Computed properties of SnPb3GeSi (Cm)

This crystal was modelled from SnGe4Si (Cm; itself made from Ge by substitution) by replacing 75% of the Ge by Pb in an ordered pattern.

VASP relaxed the cell in r2SCAN, with PBE PAW potentials (Si, Ge_d, Sn_d, Pb_d), a 500 eV cutoff, Gaussian smearing of 0.1 eV. A copy was also relaxed with PBEsol (GPAW) and the machine-learned potential SevenNet-l3i5.

Computing times, on virtual CPUs of a shared Intel Xeon server
Method | k-points | One run
r2SCAN (VASP) | 9×7×9 | not given
PBEsol (GPAW) | 9×7×9 | 5 min on 8 CPUs
SevenNet-l3i5 | n/a | under 1 s on 1 CPU
One run is the wall time to compute the 6-atom cell from scratch, at fixed geometry with those k-points, plus any analysis of its bands, orbitals and charges, which differs between methods.

The density of states is a broadened average over interpolated bands, and can be 20% or more from the value at the Fermi level itself.

data_SnPb3GeSi
_symmetry_space_group_name_H-M 'Cm'
_symmetry_Int_Tables_number 8
_cell_length_a 15.003
_cell_length_b 4.531
_cell_length_c 6.472
_cell_angle_alpha 90
_cell_angle_beta 115.2
_cell_angle_gamma 90
loop_
_atom_site_label
_atom_site_fract_x
_atom_site_fract_y
_atom_site_fract_z
Si1 0.0081 0 0.9881
Ge1 0.1534 0 0.9216
Pb1 0.6665 0 0.6909
Pb2 0.3247 0 0.3172
Pb3 0.5022 0 0.2177
Sn1 0.8452 0 0.6145

Formation energy (eV/atom): r2SCAN gives 0.213, PBEsol gives 0.255, SevenNet-l3i5 gives 0.240
Volume per atom (Å³): r2SCAN gives 33.18, PBEsol gives 32.56, SevenNet-l3i5 gives 34.85
Bulk modulus (GPa): SevenNet-l3i5 gives 36
Density of states within 0.4 eV of E_F (states/eV per atom): r2SCAN gives 0.17, PBEsol gives 0.19

It has no band gap in r2SCAN.

At 0 K, SevenNet-l3i5 finds no imaginary vibration in a supercell of 48 atoms. In r2SCAN it is unstable against its elements.